Relaxed structures: CdClI

A uniaxial stress strained CdClI along [001]. Positive strain is tensile. Indices refer to the conventional cell of the ordered crystal (P21/m). The atoms and the rest of the lattice relaxed, so that the only stress is the imposed one.

CdClI (P21/m), relaxed in HSE06+D3 (VASP):
{"group": "P2_1/m", "cell": {"a": 6.878, "b": 4.116, "c": 6.953, "beta": 96.46}, "sites": [["Cd", "2e", 0.4988, 0.75, 0.7547], ["Cl", "2e", 0.3027, 0.25, 0.8962], ["I", "2e", 0.2394, 0.75, 0.3908]]}

CdClI (P21/m), relaxed in rev-vdW-DF2 (Quantum ESPRESSO):
{"group": "P2_1/m", "cell": {"a": 6.726, "b": 4.103, "c": 6.921, "beta": 95.8}, "sites": [["Cd", "2e", 0.4974, 0.75, 0.7535], ["Cl", "2e", 0.2938, 0.25, 0.8991], ["I", "2e", 0.2311, 0.75, 0.3913]]}

CdClI (P21/m), relaxed in r2SCAN+D3(BJ) (VASP):
{"group": "P2_1/m", "cell": {"a": 6.746, "b": 4.09, "c": 6.907, "beta": 95.75}, "sites": [["Cd", "2e", 0.4963, 0.75, 0.7546], ["Cl", "2e", 0.2957, 0.25, 0.8988], ["I", "2e", 0.2332, 0.75, 0.3911]]}

CdClI (P21/m), relaxed in LDA (SIESTA) (doubtful: it relaxed to a cell whose proportions differ from the given one's by over 8%):
{"group": "P2_1/m", "cell": {"a": 6.16, "b": 3.974, "c": 6.772, "beta": 93.26}, "sites": [["Cd", "2e", 0.4784, 0.75, 0.7569], ["Cl", "2e", 0.2714, 0.25, 0.9148], ["I", "2e", 0.2235, 0.75, 0.3913]]}

CdClI (P21/m), +1.2% uniaxial strain along [001], relaxed in HSE06+D3 (VASP):
{"group": "P2_1/m", "cell": {"a": 6.855, "b": 4.098, "c": 7.038, "beta": 96.35}, "sites": [["Cd", "2e", 0.4981, 0.75, 0.7552], ["Cl", "2e", 0.3026, 0.25, 0.8972], ["I", "2e", 0.2402, 0.75, 0.3916]]}

CdClI (P21/m), +1.2% uniaxial strain along [001], relaxed in rev-vdW-DF2 (Quantum ESPRESSO):
{"group": "P2_1/m", "cell": {"a": 6.696, "b": 4.086, "c": 7.003, "beta": 95.77}, "sites": [["Cd", "2e", 0.4962, 0.75, 0.754], ["Cl", "2e", 0.2933, 0.25, 0.9003], ["I", "2e", 0.2317, 0.75, 0.3919]]}

CdClI (P21/m), +1.2% uniaxial strain along [001], relaxed in r2SCAN+D3(BJ) (VASP):
{"group": "P2_1/m", "cell": {"a": 6.716, "b": 4.074, "c": 6.99, "beta": 95.74}, "sites": [["Cd", "2e", 0.4956, 0.75, 0.7552], ["Cl", "2e", 0.2954, 0.25, 0.8999], ["I", "2e", 0.2339, 0.75, 0.3919]]}

CdClI (P21/m), +1.2% uniaxial strain along [001], relaxed in LDA (SIESTA) (doubtful: it relaxed to a cell whose proportions differ from the given one's by over 8%):
{"group": "P2_1/m", "cell": {"a": 6.126, "b": 3.959, "c": 6.853, "beta": 93.47}, "sites": [["Cd", "2e", 0.4773, 0.75, 0.7569], ["Cl", "2e", 0.2711, 0.25, 0.9156], ["I", "2e", 0.2236, 0.75, 0.3915]]}

CdClI (P21/m), +2.4% uniaxial strain along [001], relaxed in HSE06+D3 (VASP):
{"group": "P2_1/m", "cell": {"a": 6.822, "b": 4.082, "c": 7.121, "beta": 96.19}, "sites": [["Cd", "2e", 0.4974, 0.75, 0.7556], ["Cl", "2e", 0.3023, 0.25, 0.8982], ["I", "2e", 0.2407, 0.75, 0.3925]]}

CdClI (P21/m), +2.4% uniaxial strain along [001], relaxed in rev-vdW-DF2 (Quantum ESPRESSO):
{"group": "P2_1/m", "cell": {"a": 6.658, "b": 4.071, "c": 7.086, "beta": 95.63}, "sites": [["Cd", "2e", 0.4949, 0.75, 0.7549], ["Cl", "2e", 0.2924, 0.25, 0.9017], ["I", "2e", 0.2324, 0.75, 0.3927]]}

CdClI (P21/m), +2.4% uniaxial strain along [001], relaxed in r2SCAN+D3(BJ) (VASP):
{"group": "P2_1/m", "cell": {"a": 6.684, "b": 4.059, "c": 7.073, "beta": 95.7}, "sites": [["Cd", "2e", 0.4947, 0.75, 0.7556], ["Cl", "2e", 0.295, 0.25, 0.901], ["I", "2e", 0.2345, 0.75, 0.3925]]}

CdClI (P21/m), +2.4% uniaxial strain along [001], relaxed in LDA (SIESTA) (doubtful: it relaxed to a cell whose proportions differ from the given one's by over 8%):
{"group": "P2_1/m", "cell": {"a": 6.091, "b": 3.946, "c": 6.933, "beta": 93.66}, "sites": [["Cd", "2e", 0.4767, 0.75, 0.7571], ["Cl", "2e", 0.271, 0.25, 0.9162], ["I", "2e", 0.2238, 0.75, 0.3921]]}

CdClI (P21/m), +3.6% uniaxial strain along [001], relaxed in HSE06+D3 (VASP):
{"group": "P2_1/m", "cell": {"a": 6.79, "b": 4.066, "c": 7.204, "beta": 96.02}, "sites": [["Cd", "2e", 0.4966, 0.75, 0.756], ["Cl", "2e", 0.3021, 0.25, 0.8989], ["I", "2e", 0.2412, 0.75, 0.3931]]}

CdClI (P21/m), +3.6% uniaxial strain along [001], relaxed in rev-vdW-DF2 (Quantum ESPRESSO):
{"group": "P2_1/m", "cell": {"a": 6.622, "b": 4.056, "c": 7.169, "beta": 95.5}, "sites": [["Cd", "2e", 0.4933, 0.75, 0.7552], ["Cl", "2e", 0.2918, 0.25, 0.9028], ["I", "2e", 0.2329, 0.75, 0.3931]]}

CdClI (P21/m), +3.6% uniaxial strain along [001], relaxed in r2SCAN+D3(BJ) (VASP):
{"group": "P2_1/m", "cell": {"a": 6.653, "b": 4.046, "c": 7.156, "beta": 95.67}, "sites": [["Cd", "2e", 0.4942, 0.75, 0.7561], ["Cl", "2e", 0.2949, 0.25, 0.9016], ["I", "2e", 0.235, 0.75, 0.3929]]}

CdClI (P21/m), +3.6% uniaxial strain along [001], relaxed in LDA (SIESTA) (doubtful: it relaxed to a cell whose proportions differ from the given one's by over 8%):
{"group": "P2_1/m", "cell": {"a": 6.06, "b": 3.934, "c": 7.014, "beta": 93.87}, "sites": [["Cd", "2e", 0.4765, 0.75, 0.7573], ["Cl", "2e", 0.271, 0.25, 0.9165], ["I", "2e", 0.224, 0.75, 0.3924]]}

CdClI (P21/m), +3.6% uniaxial strain along [001], other dimensions held, relaxed in HSE06+D3 (VASP):
{"group": "P2_1/m", "cell": {"a": 6.891, "b": 4.116, "c": 7.205, "beta": 96.56}, "sites": [["Cd", "2e", 0.4988, 0.75, 0.7564], ["Cl", "2e", 0.3073, 0.25, 0.8966], ["I", "2e", 0.2452, 0.75, 0.3922]]}

CdClI (P21/m), +3.6% uniaxial strain along [001], other dimensions held, relaxed in rev-vdW-DF2 (Quantum ESPRESSO):
{"group": "P2_1/m", "cell": {"a": 6.732, "b": 4.103, "c": 7.17, "beta": 96.01}, "sites": [["Cd", "2e", 0.4979, 0.75, 0.7556], ["Cl", "2e", 0.298, 0.25, 0.8993], ["I", "2e", 0.2362, 0.75, 0.3932]]}

CdClI (P21/m), +3.6% uniaxial strain along [001], other dimensions held, relaxed in r2SCAN+D3(BJ) (VASP):
{"group": "P2_1/m", "cell": {"a": 6.746, "b": 4.09, "c": 7.156, "beta": 95.91}, "sites": [["Cd", "2e", 0.4972, 0.75, 0.7564], ["Cl", "2e", 0.3001, 0.25, 0.8994], ["I", "2e", 0.2381, 0.75, 0.3933]]}

CdClI (P21/m), +3.6% uniaxial strain along [001], other dimensions held, relaxed in LDA (SIESTA) (doubtful: it relaxed to a cell whose proportions differ from the given one's by over 8%):
{"group": "P2_1/m", "cell": {"a": 6.16, "b": 3.974, "c": 7.015, "beta": 93.46}, "sites": [["Cd", "2e", 0.4813, 0.75, 0.7575], ["Cl", "2e", 0.2775, 0.25, 0.9143], ["I", "2e", 0.227, 0.75, 0.3953]]}
